Relaxed structures: RbLiAg2Br4

In RbLiAg2Br4, one Ag atom in 8 was replaced by Zn, Cd or Au. All runs used one cell of 32 atoms, in which the atoms and the lattice relaxed.

RbLiAg2Br4 (I222), relaxed in r2SCAN:
{"group": "I222", "cell": {"a": 7.166, "b": 7.767, "c": 8.554}, "sites": [["Ag", "4j", 0, 0.5, 0.1714], ["Br", "8k", 0.2093, 0.1909, 0.3363], ["Li", "2c", 0, 0, 0.5], ["Rb", "2a", 0, 0, 0]]}

RbLiAg2Br4 (I222), relaxed in PBEsol:
{"group": "I222", "cell": {"a": 7.016, "b": 7.685, "c": 8.53}, "sites": [["Ag", "4j", 0, 0.5, 0.1686], ["Br", "8k", 0.2098, 0.1913, 0.3334], ["Li", "2c", 0, 0, 0.5], ["Rb", "2a", 0, 0, 0]]}

RbLiAg2Br4 (I222), relaxed in HSE06:
{"group": "I222", "cell": {"a": 7.171, "b": 7.954, "c": 8.835}, "sites": [["Ag", "4j", 0, 0.5, 0.1751], ["Br", "8k", 0.2108, 0.1835, 0.3385], ["Li", "2c", 0, 0, 0.5], ["Rb", "2a", 0, 0, 0]]}

Zn substituting for Ag in RbLiAg2Br4 (I222), 1 in 8, spin-polarized, relaxed in r2SCAN:
32
Lattice="7.2029 -7.7017 0.0952 7.1657 7.6678 -0.0741 -7.1713 -0.078 8.593" pbc="T T T"
Rb 0.041 0.037 0.006
Li 3.543 3.78 -0.002
Li 3.641 -3.867 0.061
Zn 6.934 -3.487 1.192
Br 5.085 2.279 1.366
Ag 7.128 3.831 1.421
Br 2.105 -2.421 1.452
Br 5.186 -5.266 1.625
Br 9.262 -2.499 1.647
Br 5.78 -1.6 2.788
Ag 3.632 -0.134 2.765
Br 5.686 6.159 2.809
Ag 10.751 -0.125 2.9
Br 1.57 1.372 2.914
Br 8.703 1.417 2.874
Li 0.029 -0.056 4.289
Li 7.253 -0.073 4.29
Rb 3.626 3.751 4.284
Rb 3.634 -3.908 4.404
Br 1.444 6.113 5.615
Br 1.494 -1.577 5.713
Ag 3.55 -0.045 5.734
Br 5.691 1.349 5.677
Br -1.463 1.416 5.685
Ag -3.602 -0.054 5.834
Ag -0.007 3.758 7.067
Br 2.135 -5.424 7.162
Ag 0.034 -3.816 7.235
Br -2.2 -2.35 7.153
Br 2.122 2.295 7.163
Br 5.087 -2.471 7.316
Rb 0.087 -0.067 8.543

Zn substituting for Ag in RbLiAg2Br4 (I222), 1 in 8, spin-polarized, relaxed in PBEsol:
32
Lattice="7.0528 -7.6029 0.0835 7.0325 7.5846 -0.0681 -7.0333 -0.0752 8.5467" pbc="T T T"
Rb 0.042 0.026 0.002
Li 3.473 3.761 0.005
Li 3.578 -3.851 0.061
Zn 6.793 -3.47 1.185
Br 2.064 -2.392 1.449
Br 4.985 2.269 1.381
Ag 6.983 3.809 1.411
Br 5.061 -5.254 1.638
Br 9.08 -2.403 1.643
Br 5.632 -1.569 2.759
Ag 3.531 -0.132 2.784
Br 8.522 1.429 2.842
Br 5.589 6.091 2.787
Ag 10.54 -0.098 2.856
Br 1.531 1.391 2.856
Li 7.105 -0.066 4.254
Li 0.03 -0.033 4.261
Rb 3.57 3.72 4.254
Rb 3.55 -3.857 4.367
Br 1.439 6.045 5.61
Br 1.467 -1.543 5.698
Ag -3.525 -0.066 5.742
Ag 3.49 -0.043 5.683
Br 5.581 1.349 5.673
Br -1.453 1.4 5.687
Br 2.071 -5.342 7.102
Br -2.125 -2.334 7.115
Br 2.074 2.276 7.083
Ag -0.006 3.719 7.07
Ag 0.031 -3.773 7.196
Br 4.99 -2.422 7.241
Rb 0.083 -0.042 8.507

Cd substituting for Ag in RbLiAg2Br4 (I222), 1 in 8, spin-polarized, relaxed in r2SCAN:
32
Lattice="7.1998 -7.5928 0 7.3188 7.696 0 -7.2593 -0.0516 8.5427" pbc="T T T"
Li 3.686 3.87 0.004
Li 10.892 3.878 0.004
Cd 7.23 -3.771 1.372
Br 2.096 -2.317 1.403
Br 5.163 2.369 1.403
Br 4.919 -5.401 1.477
Br 9.54 -2.14 1.477
Ag 7.289 3.874 1.561
Ag 3.63 0.026 2.731
Br 5.75 -1.506 2.837
Ag 10.889 0.077 2.757
Br 1.509 1.557 2.837
Br 8.709 1.563 2.929
Br 5.869 6.184 2.929
Rb 3.557 -3.815 4.281
Li 0.005 0.032 4.255
Li 7.254 0.02 4.255
Rb 3.703 3.867 4.281
Br 1.521 -1.429 5.658
Ag -3.63 -0.026 5.714
Ag 3.63 0.026 5.703
Br -1.515 1.45 5.669
Br 5.738 1.48 5.658
Br 1.574 6.194 5.669
Br 2.115 -5.283 7.136
Ag -0.03 -3.822 7.103
Br -2.174 -2.362 7.136
Br 5.131 -2.317 7.134
Br 2.128 2.369 7.134
Ag 0.03 3.822 7.118
Rb 0.028 0.009 8.53
Rb 7.231 0.043 8.53

Cd substituting for Ag in RbLiAg2Br4 (I222), 1 in 8, spin-polarized, relaxed in PBEsol:
32
Lattice="7.0518 -7.5115 0 7.1735 7.6185 0 -7.1126 -0.0535 8.4893" pbc="T T T"
Li 10.665 -3.667 0.004
Li 10.673 3.827 0.004
Cd 7.082 -3.729 1.384
Br 2.048 -2.297 1.414
Br 5.065 2.35 1.414
Br 4.822 -5.372 1.471
Br 9.342 -2.086 1.471
Ag 7.143 3.836 1.539
Ag 3.556 0.027 2.746
Ag 10.669 0.08 2.733
Br 5.62 -1.5 2.787
Br 1.493 1.554 2.787
Br 8.532 1.554 2.905
Br 5.754 6.118 2.905
Rb 3.477 -3.778 4.249
Li 0.013 0.047 4.227
Li 7.1 0.007 4.227
Rb 3.636 3.831 4.249
Br 1.491 -1.417 5.643
Ag -3.556 -0.027 5.629
Ag 3.556 0.027 5.637
Br 5.621 1.47 5.643
Br -1.499 1.44 5.658
Br 1.56 6.125 5.658
Br 2.05 -5.227 7.095
Ag -0.03 -3.783 7.08
Br -2.111 -2.338 7.095
Br 5.03 -2.287 7.054
Br 2.083 2.34 7.054
Ag 0.03 3.783 7.108
Rb 0.03 0.025 8.479
Rb 7.082 0.028 8.479

Cd substituting for Ag in RbLiAg2Br4 (I222), 1 in 8, spin-polarized, relaxed in HSE06:
32
Lattice="7.1806 -7.7492 0 7.334 7.8875 0 -7.2573 -0.0691 8.8272" pbc="T T T"
Li 3.713 3.989 0.013
Li 10.879 3.967 0.013
Br 2.065 -2.435 1.433
Br 5.192 2.504 1.433
Br 4.904 -5.482 1.499
Cd 7.219 -3.84 1.464
Br 9.534 -2.199 1.499
Ag 7.296 3.978 1.687
Ag 10.886 0.104 2.72
Ag 3.629 0.035 2.772
Br 5.727 -1.468 2.946
Br 1.53 1.537 2.946
Br 8.726 1.557 3.048
Br 5.866 6.399 3.048
Rb 3.529 -3.902 4.422
Li 0.005 0.033 4.394
Li 7.253 0.037 4.394
Rb 3.728 3.971 4.422
Br 1.528 -1.398 5.829
Br -1.534 1.424 5.838
Br 5.729 1.467 5.829
Br 1.61 6.395 5.838
Ag -3.629 -0.035 5.921
Ag 3.629 0.035 5.953
Ag 0.038 3.909 7.28
Br 2.094 -5.322 7.431
Ag -0.038 -3.909 7.376
Br -2.17 -2.496 7.431
Br 5.131 -2.406 7.375
Br 2.126 2.475 7.375
Rb 0.029 0.029 8.804
Rb 7.228 0.04 8.804

Au substituting for Ag in RbLiAg2Br4 (I222), 1 in 8, relaxed in r2SCAN:
32
Lattice="7.2193 -7.8768 0 7.0761 7.7498 0 -7.1477 0.0635 8.6247" pbc="T T T"
Rb 7.098 -0.1 0.02
Rb 0.05 0.037 0.02
Au 7.183 -3.97 1.342
Br 5.16 -5.339 1.372
Br 9.207 -2.601 1.372
Br 2.107 -2.432 1.41
Br 5.04 2.369 1.41
Ag 7.112 3.843 1.415
Ag 3.574 -0.032 2.924
Br 8.681 1.402 2.865
Br 5.543 6.284 2.865
Br 5.66 -1.45 2.973
Ag 10.722 -0.095 2.959
Br 1.488 1.387 2.973
Rb 3.651 -3.904 4.315
Rb 3.497 3.841 4.315
Li -0.012 -0.074 4.365
Li 7.16 0.01 4.365
Br -1.481 1.509 5.7
Br 1.41 6.304 5.7
Br 1.504 -1.54 5.78
Ag 3.574 -0.032 5.839
Br 5.644 1.476 5.78
Ag -3.574 0.032 5.872
Br 2.156 -5.439 7.093
Ag 0.036 -3.907 7.103
Br -2.085 -2.374 7.093
Ag -0.036 3.907 7.117
Br 5.107 -2.464 7.249
Br 2.04 2.4 7.249
Li -3.546 -3.787 8.569
Li -3.602 3.851 8.569

Au substituting for Ag in RbLiAg2Br4 (I222), 1 in 8, relaxed in PBEsol:
32
Lattice="7.0578 -7.7841 0 6.9329 7.6725 0 -6.9954 0.0558 8.5961" pbc="T T T"
Rb 6.946 -0.087 0.015
Rb 0.049 0.032 0.015
Br 5.031 -5.3 1.394
Au 7.027 -3.92 1.351
Br 9.022 -2.54 1.394
Br 2.058 -2.398 1.434
Br 4.938 2.342 1.434
Ag 6.964 3.808 1.399
Br 8.496 1.404 2.832
Br 5.433 6.212 2.832
Br 5.541 -1.447 2.93
Ag 10.493 -0.084 2.94
Ag 3.498 -0.028 2.927
Br 1.455 1.391 2.93
Rb 3.564 -3.859 4.303
Li -0.012 -0.072 4.345
Li 7.007 0.016 4.345
Rb 3.431 3.804 4.303
Br -1.454 1.493 5.705
Br 1.392 6.235 5.705
Br 1.476 -1.519 5.782
Ag -3.498 0.028 5.802
Ag 3.498 -0.028 5.79
Br 5.519 1.464 5.782
Br 2.09 -5.375 7.052
Ag 0.031 -3.864 7.12
Br -2.027 -2.353 7.052
Ag -0.031 3.864 7.128
Br 4.999 -2.431 7.201
Br 1.997 2.375 7.201
Li -3.47 -3.752 8.547
Li -3.526 3.808 8.547

Au substituting for Ag in RbLiAg2Br4 (I222), 1 in 8, relaxed in HSE06:
32
Lattice="7.2282 -8.0827 0 7.0785 7.9466 0 -7.1534 0.0681 8.8922" pbc="T T T"
Rb 7.104 -0.104 0.027
Rb 0.049 0.036 0.027
Br 5.167 -5.421 1.392
Au 7.191 -4.075 1.39
Br 9.215 -2.729 1.392
Br 2.103 -2.549 1.432
Br 5.051 2.481 1.432
Ag 7.116 3.939 1.503
Ag 10.73 -0.102 3.014
Ag 3.577 -0.034 2.968
Br 8.693 1.38 2.993
Br 5.539 6.499 2.993
Br 5.654 -1.446 3.073
Br 1.499 1.378 3.073
Rb 3.657 -4.005 4.453
Li -0.007 -0.058 4.498
Li 7.16 -0.01 4.498
Rb 3.497 3.937 4.453
Br 1.515 -1.51 5.938
Br 5.639 1.442 5.938
Br -1.498 1.484 5.871
Br 1.423 6.531 5.871
Ag 3.577 -0.034 6.035
Ag -3.577 0.034 6.072
Br 2.138 -5.511 7.331
Ag 0.037 -4.007 7.32
Br -2.063 -2.504 7.331
Ag -0.037 4.007 7.319
Br 5.129 -2.595 7.488
Br 2.025 2.527 7.488
Li -3.549 -3.882 8.83
Li -3.604 3.95 8.83
